Relaxed structures: Sc2Co3Pt

The amount of Zn in Sc2Co3Pt was varied, by putting it in place of one Co atom in cells of 24 and 12 atoms. In each cell the atoms and the lattice relaxed.

Zn substituting for Co in Sc2Co3Pt (R-3m), 8.33% Zn, spin-polarized, relaxed in PBEsol:
{"group": "C2/m", "cell": {"a": 10.083, "b": 9.67, "c": 6.996, "beta": 94.0}, "sites": [["Co", "2a", 0, 0, 0], ["Co", "4f", 0.25, 0.25, 0.5], ["Co", "8j", 0.124, 0.1251, 0.2506], ["Co", "8j", 0.1294, 0.374, 0.2541], ["Pt", "4h", 0, 0.2515, 0.5], ["Pt", "4i", 0.2481, 0, 0.0009], ["Sc", "4i", 0.1291, 0, 0.6168], ["Sc", "4i", 0.1328, 0.5, 0.6157], ["Sc", "8j", 0.1209, 0.2468, 0.8784], ["Zn", "2b", 0, 0.5, 0]]}

Zn substituting for Co in Sc2Co3Pt (R-3m), 8.33% Zn, spin-polarized, relaxed in HSE06 (doubtful):
{"group": "C2/m", "cell": {"a": 10.583, "b": 9.7, "c": 7.291, "beta": 97.46}, "sites": [["Co", "2a", 0, 0, 0], ["Co", "4f", 0.25, 0.25, 0.5], ["Co", "8j", 0.1241, 0.1252, 0.2488], ["Co", "8j", 0.1285, 0.3738, 0.2558], ["Pt", "4h", 0, 0.2507, 0.5], ["Pt", "4i", 0.2486, 0.5, 0.999], ["Sc", "4i", 0.138, 0, 0.6083], ["Sc", "4i", 0.139, 0.5, 0.6137], ["Sc", "8j", 0.1137, 0.2441, 0.8846], ["Zn", "2b", 0, 0.5, 0]]}

Zn substituting for Co in Sc2Co3Pt (R-3m), 16.7% Zn, spin-polarized, relaxed in PBEsol:
12
Lattice="-2.4292 4.1815 0.0268 2.4292 4.1815 0.0268 -2.4292 1.3393 -8.4535" pbc="T T T"
Sc -2.429 4.175 -7.893
Co -1.215 2.05 -6.333
Zn 0 4.141 -6.32
Co -1.215 6.231 -6.307
Sc -2.429 4.106 -4.747
Pt -2.429 6.912 -4.166
Sc 0 5.532 -3.558
Co 0 1.38 -2.107
Co -1.215 3.471 -2.093
Co 1.215 3.471 -2.093
Sc 0 5.592 -0.602
Pt 0 0.03 -0.021

Zn substituting for Co in Sc2Co3Pt (R-3m), 16.7% Zn, spin-polarized, relaxed in HSE06 (doubtful):
12
Lattice="-2.4634 4.2838 -0.0565 2.4634 4.2838 -0.0565 -2.4634 1.5434 -8.9046" pbc="T T T"
Pt -2.463 1.552 -8.88
Sc -2.463 4.503 -8.312
Co -1.232 2.229 -6.693
Zn 0 4.37 -6.721
Co -1.232 6.512 -6.749
Sc -2.463 4.238 -5.129
Pt -2.463 7.189 -4.562
Sc 0 5.705 -3.81
Co -1.232 3.599 -2.269
Co 1.232 3.599 -2.269
Co 0 1.457 -2.24
Sc 0 5.777 -0.783
